Relaxed structures: Ni

Biaxial strain was applied to pure Ni in the (11-20) plane. Positive strain is tensile. The atoms and the rest of the lattice relaxed, so that the only stress is the imposed one.

Ni (P63/mmc), -0.8% biaxial strain in the (11-20) plane, spin-polarized, relaxed in PBEsol (VASP):
{"group": "Cmcm", "cell": {"a": 2.465, "b": 4.203, "c": 3.982}, "sites": [["Ni", "4c", 0, 0.3312, 0.75]]}

Ni (P63/mmc), -1.6% biaxial strain in the (11-20) plane, spin-polarized, relaxed in PBEsol (VASP):
{"group": "Cmcm", "cell": {"a": 2.486, "b": 4.169, "c": 3.95}, "sites": [["Ni", "4c", 0, 0.3289, 0.75]]}

Ni (P63/mmc), -2.4% biaxial strain in the (11-20) plane, spin-polarized, relaxed in PBEsol (VASP):
{"group": "Cmcm", "cell": {"a": 2.512, "b": 4.135, "c": 3.918}, "sites": [["Ni", "4c", 0, 0.3262, 0.75]]}

Ni (P63/mmc), -2.4% biaxial strain in the (11-20) plane, spin-polarized, relaxed in r2SCAN (VASP):
{"group": "Cmcm", "cell": {"a": 2.506, "b": 4.135, "c": 3.976}, "sites": [["Ni", "4c", 0, 0.3239, 0.75]]}

Ni (P63/mmc), -2.4% biaxial strain in the (11-20) plane, spin-polarized, relaxed in PW91 (SIESTA):
{"group": "Cmcm", "cell": {"a": 2.565, "b": 4.205, "c": 3.97}, "sites": [["Ni", "4c", 0, 0.3247, 0.75]]}

Ni (P63/mmc), -2.4% biaxial strain in the (11-20) plane, other dimensions held, spin-polarized, relaxed in PBEsol (VASP):
{"group": "Cmcm", "cell": {"a": 2.446, "b": 4.135, "c": 3.918}, "sites": [["Ni", "4c", 0, 0.33, 0.75]]}
